Relaxed structures: AlSiCN

In AlSiCN, every Al atom was replaced by Ga or In. Each began in the structure of AlSiCN, and the atoms and the lattice relaxed within its symmetry.

AlSiCN (P3m1), relaxed in SCAN (GPAW):
{"group": "P3m1", "cell": {"a": 3.092, "c": 5.023}, "sites": [["Al", "1a", 0, 0, 0.0004], ["C", "1a", 0, 0, 0.6018], ["N", "1b", "1/3", "2/3", 0.129], ["Si", "1b", "1/3", "2/3", 0.4901]]}

GaSiCN (P3m1), relaxed in r2SCAN (our DFT code):
{"group": "P3m1", "cell": {"a": 3.116, "c": 5.118}, "sites": [["C", "1a", 0, 0, 0.6002], ["Ga", "1a", 0, 0, 0.992], ["N", "1b", "1/3", "2/3", 0.1399], ["Si", "1b", "1/3", "2/3", 0.4891]]}

GaSiCN (P3m1), relaxed in PBEsol (our DFT code):
{"group": "P3m1", "cell": {"a": 3.116, "c": 5.118}, "sites": [["C", "1a", 0, 0, 0.6006], ["Ga", "1a", 0, 0, 0.9916], ["N", "1b", "1/3", "2/3", 0.1395], ["Si", "1b", "1/3", "2/3", 0.4897]]}

GaSiCN (P3m1), relaxed in SCAN (GPAW):
{"group": "P3m1", "cell": {"a": 3.13, "c": 5.148}, "sites": [["C", "1a", 0, 0, 0.5983], ["Ga", "1a", 0, 0, 0.9915], ["N", "1b", "1/3", "2/3", 0.1423], ["Si", "1b", "1/3", "2/3", 0.4891]]}

InSiCN (P3m1), relaxed in SCAN (GPAW):
{"group": "P3m1", "cell": {"a": 3.251, "c": 5.483}, "sites": [["C", "1a", 0, 0, 0.5852], ["In", "1a", 0, 0, 0.9867], ["N", "1b", "1/3", "2/3", 0.1647], ["Si", "1b", "1/3", "2/3", 0.4847]]}

GaSiCN (P3m1), held on the lattice of AlSiCN, relaxed in r2SCAN (our DFT code):
{"group": "P3m1", "cell": {"a": 3.091, "c": 5.022}, "sites": [["C", "1a", 0, 0, 0.6], ["Ga", "1a", 0, 0, 0.9923], ["N", "1b", "1/3", "2/3", 0.1387], ["Si", "1b", "1/3", "2/3", 0.4904]]}

GaSiCN (P3m1), held on the lattice of AlSiCN, relaxed in PBEsol (our DFT code):
{"group": "P3m1", "cell": {"a": 3.094, "c": 5.027}, "sites": [["C", "1a", 0, 0, 0.6002], ["Ga", "1a", 0, 0, 0.992], ["N", "1b", "1/3", "2/3", 0.1382], ["Si", "1b", "1/3", "2/3", 0.4909]]}

GaSiCN (P3m1), held on the lattice of AlSiCN, relaxed in SCAN (GPAW):
{"group": "P3m1", "cell": {"a": 3.092, "c": 5.023}, "sites": [["C", "1a", 0, 0, 0.5977], ["Ga", "1a", 0, 0, 0.9916], ["N", "1b", "1/3", "2/3", 0.1412], ["Si", "1b", "1/3", "2/3", 0.4908]]}
